Relaxed structures: VSi2

Films of VSi2 with (11-20) faces were cut to different thicknesses. Each has the bulk's composition, and bare surfaces. The in-plane lattice was held at the bulk's, and all atoms relaxed.

The (11-20) surface of VSi2 (P6422), 5.3 Å film, relaxed in r2SCAN (VASP):
21
Lattice="6.3218 0 0 0 7.8532 0 0 0 17.5371" pbc="T T F"
V 2.107 0 6.565
Si 2.008 2.456 6.57
Si 2.207 5.397 6.57
Si 4.187 3.355 7.535
Si 0.028 4.498 7.535
Si 4.205 0.582 7.566
Si 0.01 7.272 7.566
V 6.24 1.981 7.83
V 4.296 5.873 7.83
Si 2.107 1.256 8.769
V 2.107 3.927 8.769
Si 2.107 6.597 8.769
V 4.296 1.981 9.707
V 6.24 5.873 9.707
Si 0.01 0.582 9.971
Si 0.028 3.355 10.002
Si 4.187 4.498 10.002
Si 4.205 7.272 9.971
V 2.107 0 10.972
Si 2.207 2.456 10.968
Si 2.008 5.397 10.968

The (11-20) surface of VSi2 (P6422), 5.3 Å film, relaxed in PBEsol (VASP):
21
Lattice="6.3197 0 0 0 7.8386 0 0 0 17.5371" pbc="T T F"
V 2.107 0 6.565
Si 1.982 2.485 6.565
Si 2.231 5.354 6.565
Si 4.179 3.346 7.538
Si 0.034 4.492 7.538
Si 4.199 0.582 7.562
Si 0.015 7.256 7.562
V 6.243 1.978 7.838
V 4.29 5.861 7.838
Si 2.107 1.256 8.769
V 2.107 3.919 8.769
Si 2.107 6.583 8.769
V 4.29 1.978 9.699
V 6.243 5.861 9.699
Si 0.015 0.582 9.975
Si 0.034 3.346 9.999
Si 4.179 4.492 9.999
Si 4.199 7.256 9.975
V 2.107 0 10.972
Si 2.231 2.485 10.972
Si 1.982 5.354 10.972

The (11-20) surface of VSi2 (P6422), 7.6 Å film, relaxed in r2SCAN (VASP):
30
Lattice="6.3218 0 0 0 7.8532 0 0 0 19.8057" pbc="T T F"
Si 2.09 2.435 6.524
Si 2.125 5.418 6.524
V 2.107 0 6.593
Si 4.238 0.612 7.577
Si 4.243 3.251 7.613
Si 6.293 4.602 7.613
Si 6.298 7.242 7.577
V 0.004 1.966 7.75
V 4.211 5.887 7.75
V 2.107 3.927 8.656
Si 2.143 1.27 8.771
Si 2.071 6.583 8.771
Si 0.016 0.611 9.869
V 4.241 1.963 9.903
Si 0.016 3.316 9.936
Si 4.199 4.538 9.936
V 6.295 5.89 9.903
Si 4.199 7.242 9.869
Si 2.143 2.657 11.035
Si 2.071 5.197 11.035
V 2.107 0 11.15
V 0.004 1.96 12.056
V 4.211 5.893 12.056
Si 4.243 0.675 12.193
Si 4.238 3.315 12.228
Si 6.298 4.538 12.228
Si 6.293 7.178 12.193
V 2.107 3.927 13.213
Si 2.09 1.492 13.281
Si 2.125 6.361 13.281

The (11-20) surface of VSi2 (P6422), 7.6 Å film, relaxed in PBEsol (VASP):
30
Lattice="6.3197 0 0 0 7.8386 0 0 0 19.8057" pbc="T T F"
Si 2.071 2.463 6.521
Si 2.142 5.376 6.521
V 2.107 0 6.594
Si 4.233 0.611 7.572
Si 4.233 3.252 7.609
Si 6.3 4.587 7.609
Si 6.3 7.227 7.572
V 0.002 1.965 7.752
V 4.211 5.873 7.752
V 2.107 3.919 8.67
Si 2.141 1.269 8.766
Si 2.072 6.569 8.766
Si 0.013 0.617 9.872
V 4.235 1.96 9.903
Si 0.013 3.302 9.933
Si 4.201 4.537 9.933
V 6.298 5.879 9.903
Si 4.201 7.221 9.872
Si 2.141 2.65 11.04
Si 2.072 5.189 11.04
V 2.107 0 11.135
V 0.002 1.954 12.054
V 4.211 5.884 12.054
Si 4.233 0.667 12.197
Si 4.233 3.308 12.234
Si 6.3 4.531 12.234
Si 6.3 7.171 12.197
V 2.107 3.919 13.211
Si 2.071 1.456 13.285
Si 2.142 6.382 13.285

The (11-20) surface of VSi2 (P6422), 9.8 Å film, relaxed in r2SCAN (VASP):
39
Lattice="6.3218 0 0 0 7.8532 0 0 0 22.0743" pbc="T T F"
Si 2.059 2.462 6.538
Si 2.156 5.391 6.538
V 2.107 0 6.585
Si 4.234 0.604 7.582
Si 4.225 3.268 7.592
Si 6.312 4.585 7.592
Si 6.302 7.249 7.582
V 6.305 1.97 7.753
V 4.231 5.883 7.753
V 2.107 3.927 8.713
Si 2.128 1.268 8.767
Si 2.087 6.585 8.767
Si 0.005 0.626 9.868
V 4.229 1.968 9.908
Si 0.001 3.301 9.921
Si 4.214 4.553 9.921
V 6.307 5.885 9.908
Si 4.21 7.227 9.868
V 2.107 0 11.037
Si 2.107 2.633 11.037
Si 2.107 5.22 11.037
Si 4.21 0.626 12.207
V 6.307 1.968 12.167
Si 4.214 3.301 12.153
Si 0.001 4.553 12.153
V 4.229 5.885 12.167
Si 0.005 7.227 12.207
Si 2.087 1.268 13.307
Si 2.128 6.585 13.307
V 2.107 3.927 13.361
V 4.231 1.97 14.321
V 6.305 5.883 14.321
Si 6.302 0.604 14.492
Si 6.312 3.268 14.482
Si 4.225 4.585 14.482
Si 4.234 7.249 14.492
V 2.107 0 15.489
Si 2.156 2.462 15.537
Si 2.059 5.391 15.537

The (11-20) surface of VSi2 (P6422), 9.8 Å film, relaxed in PBEsol (VASP):
39
Lattice="6.3197 0 0 0 7.8386 0 0 0 22.0743" pbc="T T F"
Si 2.036 2.498 6.529
Si 2.177 5.341 6.529
V 2.107 0 6.588
Si 4.228 0.604 7.577
Si 4.214 3.267 7.594
Si 6.319 4.572 7.594
Si 6.304 7.234 7.577
V 6.302 1.967 7.755
V 4.231 5.871 7.755
V 2.107 3.919 8.728
Si 2.127 1.268 8.76
Si 2.086 6.571 8.76
Si 0.004 0.63 9.871
V 4.223 1.962 9.911
Si 6.318 3.289 9.919
Si 4.215 4.55 9.919
V 6.31 5.876 9.911
Si 4.209 7.209 9.871
V 2.107 0 11.037
Si 2.107 2.625 11.037
Si 2.107 5.213 11.037
Si 4.209 0.63 12.204
V 6.31 1.962 12.164
Si 4.215 3.289 12.155
Si 6.318 4.55 12.155
V 4.223 5.876 12.164
Si 0.004 7.209 12.204
Si 2.086 1.268 13.314
V 2.107 3.919 13.346
Si 2.127 6.571 13.314
V 4.231 1.967 14.32
V 6.302 5.871 14.32
Si 6.304 0.604 14.497
Si 6.319 3.267 14.48
Si 4.214 4.572 14.48
Si 4.228 7.234 14.497
V 2.107 0 15.487
Si 2.177 2.498 15.545
Si 2.036 5.341 15.545
